Pd2GeSi (P21)

Pd2GeSi was derived from Ni2GeSi (P21; itself made from CoSi by substitution) by replacing Ni by Pd.

VASP relaxed the cell in LDA, with PBE PAW potentials (Si, Ge_d, Pd), a 500 eV cutoff, Gaussian smearing of 0.1 eV. A copy was also relaxed with the machine-learned potential PET-OMat-S.

Computing times, on virtual CPUs of a shared server
Method | k-points | One run
LDA (VASP) | 8×8×8 | 4 min on 2 CPUs
PET-OMat-S | n/a | under 1 s on 1 CPU
One run is the wall time to compute the 8-atom cell from scratch, at fixed geometry with those k-points, plus any analysis of its bands, orbitals and charges, which differs between methods.

The density of states is a broadened average over interpolated bands, and can be 20% or more from the value at the Fermi level itself.

The crystal is monoclinic (P21). Its primitive cell in fractional coordinates:
a, b, c = 4.936, 4.673, 5.119 Å; α, β, γ = 90°, 83.11°, 90°
Si 0.3356 0.6438 0.9432
Si 0.6644 0.1438 0.0568
Pd 0.8257 0.631 0.0457
Pd 0.6161 0.3664 0.6058
Pd 0.3839 0.8664 0.3942
Pd 0.1743 0.131 0.9543
Ge 0.1436 0.3589 0.4279
Ge 0.8564 0.8589 0.5721

Property | LDA | PET-OMat-S
Formation energy (eV/atom) | −0.425 | −0.374
Volume per atom (Å³) | 14.65 | 15.51
Bulk modulus (GPa) | n/a | 111
Density of states at E_F (states/eV per atom) | 0.29 | n/a

It has no band gap in LDA.

At 0 K, PET-OMat-S finds no imaginary vibration in a supercell of 64 atoms.